Monoclinic PbCd3S4 from first principles

The starting structure is that of CdS (P6_3mc), with 1/4 of the Cd replaced by Pb in one ordered arrangement.

Structure relaxed by r2SCAN in our DFT code. Relaxed separately: the hybrid HSE06 (our DFT code) and PBEsol (our DFT code).

Computing times, on virtual CPUs of a shared AMD EPYC server
Method | k-points | One run
r2SCAN (our DFT code) | 6×4×6 | 1.8 min on 1 CPU
PBEsol (our DFT code) | 6×4×6 | 62 s on 1 CPU
GLLB-SC (GPAW) | 6×4×6 | not given
HSE06 (our DFT code) | 4×3×4 | 90 s on 2 CPUs
DD-r2SCANH (our DFT code) | 3×3×3 | 1.8 min on 1 CPU
One run is the wall time to compute the 8-atom cell from scratch, at fixed geometry with those k-points, plus any analysis of its bands, orbitals and charges, which differs between methods. One run of DD-r2SCANH (our DFT code) leaves out the run for its permittivity. Semilocal runs correct the energies, forces and stresses of HSE06 (our DFT code) for a coarse k-mesh, and a single run's time leaves them out.

Spin-orbit coupling is left out of the properties listed below, though the crystal holds Pb. The formation energy's elemental references include the S8 molecule. The HSE06 k-mesh is coarse, which can put its gap about 0.05 eV off.

Band gap (eV): r2SCAN gives 1.72, HSE06 gives 2.01, PBEsol gives 1.29
Formation energy (eV/atom): r2SCAN gives −0.715, HSE06 gives −0.652, PBEsol gives −0.541
Volume per atom (Å³): r2SCAN gives 26.06, HSE06 gives 26.50, PBEsol gives 25.15
Bulk modulus (GPa): r2SCAN gives 37, HSE06 gives 33, PBEsol gives 38
Harmonic-mean hole mass (m_e): r2SCAN gives 0.92
Shear modulus (GPa): r2SCAN gives 12, HSE06 gives 10, PBEsol gives 12

In r2SCAN the gap is indirect; the valence edge is mainly S p. The hybrid DD-r2SCANH in our DFT code disagrees on the band gap, giving 2.56 eV. Local-orbital LDA in the program SIESTA has no result, as its relaxation didn't settle in 14 steps.

At 0 K, PBEsol finds no imaginary vibration at the zone centre.

The crystal is monoclinic, Cm (No. 8), with a = 14.894 Å, b = 4.267 Å, c = 6.893 Å, β = 107.8°. Its sites are S 2a (0.0471, 0, 0.404), 2a (0.7814, 0, 0.437), 2a (0.5914, 0, 0.902), 2a (0.3354, 0, 0.953); Cd 2a (0.2287, 0, 0.565), 2a (0.7703, 0, 0.068), 2a (0.5175, 0, 0.190); Pb 2a (0.9741, 0, 0.727). Cd has 4 S at 2.50 to 2.70 Å; Pb has 4 S at 2.76 to 2.95 Å.